Ag2BiAlSe4 (C2/m)

Ag2BiAlSe4 was derived from Ag2BiInSe4 (C2/m) by replacing In by Al.

The geometry is from r2SCAN (VASP, 450 eV cutoff) under symmetry constraints. Single-point runs followed with the hybrid HSE06 (VASP). Values from PBEsol (VASP) and the machine-learned potential PET-OMat-S follow a separate relaxation.

Computing times, on virtual CPUs of a shared Intel Xeon server
Method | k-points | One run
r2SCAN (VASP) | 9×9×5 | not given
r2SCAN (GPAW) | 9×9×5 | 11 min on 8 CPUs
PBEsol (VASP) | 9×9×5 | not given
rMS-RPBEl (VASP) | 9×9×5 | not given
HSE06 (VASP) | 5×5×3 | not given
PET-OMat-S | n/a | under 1 s on 1 CPU
One run is the wall time to compute the 8-atom cell from scratch, at fixed geometry with those k-points, plus any analysis of its bands, orbitals and charges, which differs between methods.

Spin-orbit coupling is left out of the properties listed below, though the crystal holds Bi.

data_Ag2BiAlSe4
_symmetry_space_group_name_H-M 'C2/m'
_symmetry_Int_Tables_number 12
_cell_length_a 13.379
_cell_length_b 3.921
_cell_length_c 6.97
_cell_angle_alpha 90
_cell_angle_beta 101.2
_cell_angle_gamma 90
loop_
_atom_site_label
_atom_site_fract_x
_atom_site_fract_y
_atom_site_fract_z
Se1 0.1135 0 0.4005
Se2 0.3755 0 0.1565
Ag1 0.74 0 0.2506
Al1 0 0.5 0.5
Bi1 0 0 0

Al has 6 Se at 2.64 to 2.65 Å; Ag has 6 Se at 2.81 to 2.96 Å; Bi has 6 Se at 2.91 to 2.92 Å.

Method | Band gap (eV) | Formation energy (eV/atom) | Volume per atom (Å³) | Bulk modulus (GPa)
r2SCAN | 0.19 | −0.428 | 22.42 | n/a
HSE06 | 0.49 | n/a | n/a | n/a
PBEsol | 0.00 | −0.351 | 21.53 | n/a
PET-OMat-S | n/a | −0.341 | 22.76 | 57

At 0 K, PET-OMat-S finds a vibration that is very soft or unstable.